Relaxed structures: Cu2HPSe4

In Cu2HPSe4, every Cu atom was replaced by Li, Na or Au. Each began in the structure of Cu2HPSe4, and the atoms and the lattice relaxed within its symmetry.

Cu2HPSe4 (P1), relaxed in r2SCAN (VASP):
8
Lattice="5.3335 0.1733 0.0409 -0.2676 5.4145 -0.0534 -2.5492 -2.7027 5.492" pbc="T T T"
Se 1.219 4.215 1.115
Se 3.712 1.586 1.159
P 2.658 0.145 2.479
Cu -0.283 2.88 2.473
Se 1.316 1.626 3.814
Se -1.365 -1.07 3.921
H 0.545 0.508 4.426
Cu 2.773 -2.377 5.448

Cu2HPSe4 (P1), relaxed in HSE06 (VASP):
8
Lattice="5.3766 0.176 0.0374 -0.2681 5.4487 -0.0692 -2.5738 -2.7367 5.5066" pbc="T T T"
Se 1.261 4.249 1.123
Se 3.715 1.573 1.17
P 2.674 0.152 2.492
Cu -0.306 2.918 2.463
Se 1.349 1.583 3.779
Se -1.407 -1.051 3.937
H 0.564 0.479 4.386
Cu 2.8 -2.412 5.48

Li2HPSe4 (P1), relaxed in PBEsol (GPAW):
8
Lattice="5.8495 0.0921 0.0804 -0.3888 5.7674 -0.0377 -2.7072 -2.8242 4.9009" pbc="T T T"
Se 3.926 1.567 0.877
Se 1.446 4.416 0.925
P 2.88 0.139 2.194
Li -0.511 3.148 2.276
Se 1.459 1.55 3.369
Se -1.566 -0.799 3.592
H 0.853 0.433 4.189
Li -2.671 -2.695 4.884

Li2HPSe4 (P1), relaxed in HSE06 (VASP):
8
Lattice="5.7419 0.1214 0.0803 -0.3529 5.7692 -0.0696 -2.6779 -2.8662 5.3373" pbc="T T T"
Se 3.895 1.536 1.12
Se 1.384 4.504 1.114
P 2.856 0.128 2.42
Li -0.464 3.142 2.414
Se 1.489 1.544 3.621
Se -1.583 -0.928 3.824
H 0.788 0.473 4.353
Li -2.649 -2.727 5.301

Au2HPSe4 (P1), relaxed in PBEsol (GPAW):
8
Lattice="5.9844 0.3871 0.0515 -0.1239 6.6065 -0.2686 -2.7534 -3.5763 4.7313" pbc="T T T"
Au 0.384 0.32 0.323
Se 4.179 1.819 0.681
Se 2.066 5.367 0.677
P 3.24 0.298 2.138
Au 4.542 3.747 2.107
H 0.745 0.308 3.19
Se -1.184 -1.052 3.403
Se 1.749 1.435 3.435

Na2HPSe4 (P1), held on the lattice of Cu2HPSe4, relaxed in r2SCAN (VASP):
8
Lattice="5.3331 0.1729 0.0407 -0.268 5.4143 -0.0536 -2.5491 -2.7027 5.4916" pbc="T T T"
Se 3.562 1.137 1.077
Na 4.031 3.779 1.527
Se 1.276 3.898 1.768
P 2.461 0.221 2.718
Se 1.133 1.711 3.869
Se -1.564 -0.587 4.285
Na -1.545 2.224 4.744
H 0.951 0.543 4.789

Na2HPSe4 (P1), held on the lattice of Cu2HPSe4, relaxed in PBEsol (GPAW):
8
Lattice="5.2379 0.1584 0.0273 -0.2757 5.3531 -0.0798 -2.51 -2.6934 5.452" pbc="T T T"
Se 3.472 1.07 0.937
Na 3.966 3.661 1.559
Se 1.276 3.748 1.706
P 2.393 0.208 2.661
Se 1.069 1.717 3.806
Se -1.494 -0.538 4.242
H 0.951 0.517 4.751
Na -1.597 2.246 4.76

Na2HPSe4 (P1), held on the lattice of Cu2HPSe4, relaxed in HSE06 (VASP):
8
Lattice="5.3777 0.1762 0.0379 -0.2679 5.4482 -0.0683 -2.5739 -2.7356 5.505" pbc="T T T"
Se 3.56 1.125 1.062
Na 4.091 3.775 1.548
Se 1.312 3.918 1.773
P 2.485 0.218 2.716
Se 1.146 1.682 3.842
Se -1.579 -0.566 4.285
H 0.946 0.522 4.758
Na -1.575 2.269 4.776
